Relaxed structures: LiTaS2

In LiTaS2, one Li atom in 8 was replaced by Na or Mg. All runs used one cell of 32 atoms, in which the atoms and the lattice relaxed.

LiTaS2 (P63/mmc), relaxed in r2SCAN (VASP):
{"group": "P6_3/mmc", "cell": {"a": 3.348, "c": 12.897}, "sites": [["Li", "2a", 0, 0, 0], ["S", "4f", "1/3", "2/3", 0.128], ["Ta", "2b", 0, 0, 0.25]]}

LiTaS2 (P63/mmc), relaxed in PBEsol (GPAW):
{"group": "P6_3/mmc", "cell": {"a": 3.32, "c": 12.902}, "sites": [["Li", "2a", 0, 0, 0], ["S", "4f", "1/3", "2/3", 0.1284], ["Ta", "2b", 0, 0, 0.25]]}

Na substituting for Li in LiTaS2 (P63/mmc), 1 in 8, relaxed in r2SCAN (VASP):
{"group": "P-3m1", "cell": {"a": 6.708, "c": 13.091}, "sites": [["Li", "1a", 0, 0, 0], ["Li", "3e", 0, 0.5, 0], ["Li", "3f", 0, 0.5, 0.5], ["Na", "1b", 0, 0, 0.5], ["S", "2d", "1/3", "2/3", 0.6324], ["S", "2d", "1/3", "2/3", 0.8741], ["S", "6i", 0.1666, 0.3331, 0.126], ["S", "6i", 0.1689, 0.3377, 0.3654], ["Ta", "2c", 0, 0, 0.2463], ["Ta", "6i", 0.0004, 0.5002, 0.7541]]}

Na substituting for Li in LiTaS2 (P63/mmc), 1 in 8, relaxed in PBEsol (GPAW):
{"group": "P-3m1", "cell": {"a": 6.651, "c": 13.108}, "sites": [["Li", "1a", 0, 0, 0], ["Li", "3e", 0, 0.5, 0], ["Li", "3f", 0, 0.5, 0.5], ["Na", "1b", 0, 0, 0.5], ["S", "2d", "1/3", "2/3", 0.6331], ["S", "2d", "1/3", "2/3", 0.8741], ["S", "6i", 0.1665, 0.333, 0.1264], ["S", "6i", 0.169, 0.338, 0.3646], ["Ta", "2c", 0, 0, 0.2463], ["Ta", "6i", 0.001, 0.5005, 0.7544]]}

Mg substituting for Li in LiTaS2 (P63/mmc), 1 in 8, relaxed in r2SCAN (VASP):
{"group": "P-3m1", "cell": {"a": 6.69, "c": 12.986}, "sites": [["Li", "1a", 0, 0, 0], ["Li", "3e", 0, 0.5, 0], ["Li", "3f", 0, 0.5, 0.5], ["Mg", "1b", 0, 0, 0.5], ["S", "2d", "1/3", "2/3", 0.6277], ["S", "2d", "1/3", "2/3", 0.8723], ["S", "6i", 0.1668, 0.3337, 0.128], ["S", "6i", 0.167, 0.3339, 0.3722], ["Ta", "2c", 0, 0, 0.2487], ["Ta", "6i", 0.0014, 0.5007, 0.7504]]}

Mg substituting for Li in LiTaS2 (P63/mmc), 1 in 8, relaxed in PBEsol (GPAW):
{"group": "P-3m1", "cell": {"a": 6.63, "c": 13.019}, "sites": [["Li", "1a", 0, 0, 0], ["Li", "3e", 0, 0.5, 0], ["Li", "3f", 0, 0.5, 0.5], ["Mg", "1b", 0, 0, 0.5], ["S", "2d", "1/3", "2/3", 0.6285], ["S", "2d", "1/3", "2/3", 0.8719], ["S", "6i", 0.1668, 0.3336, 0.1284], ["S", "6i", 0.1671, 0.3343, 0.371], ["Ta", "2c", 0, 0, 0.2487], ["Ta", "6i", 0.0014, 0.5007, 0.7506]]}
